Relaxed structures: Ba2ZrSnO6

In Ba2ZrSnO6 at 6 GPa, every Zr atom was replaced by Nb, Ru or Pb. Each began in the structure of Ba2ZrSnO6, and the atoms and the lattice relaxed at 6 GPa within its symmetry.

Ba2NbSnO6 (Fm-3m), at 6 GPa, relaxed in r2SCAN (VASP):
{"group": "Fm-3m", "cell": {"a": 8.166}, "sites": [["Ba", "8c", 0.25, 0.25, 0.25], ["Nb", "4b", 0, 0, 0.5], ["O", "24e", 0, 0, 0.2507], ["Sn", "4a", 0, 0, 0]]}

Ba2NbSnO6 (Fm-3m), at 6 GPa, relaxed in PBEsol (VASP):
{"group": "Fm-3m", "cell": {"a": 8.129}, "sites": [["Ba", "8c", 0.25, 0.25, 0.25], ["Nb", "4a", 0, 0, 0], ["O", "24e", 0, 0, 0.2483], ["Sn", "4b", 0, 0, 0.5]]}

Ba2RuSnO6 (Fm-3m), at 6 GPa, spin-polarized, relaxed in r2SCAN (VASP):
{"group": "Fm-3m", "cell": {"a": 8.07}, "sites": [["Ba", "8c", 0.25, 0.25, 0.25], ["O", "24e", 0, 0, 0.2526], ["Ru", "4b", 0, 0, 0.5], ["Sn", "4a", 0, 0, 0]]}

Ba2RuSnO6 (Fm-3m), at 6 GPa, spin-polarized, relaxed in PBEsol (VASP):
{"group": "Fm-3m", "cell": {"a": 8.026}, "sites": [["Ba", "8c", 0.25, 0.25, 0.25], ["O", "24e", 0, 0, 0.2465], ["Ru", "4a", 0, 0, 0], ["Sn", "4b", 0, 0, 0.5]]}
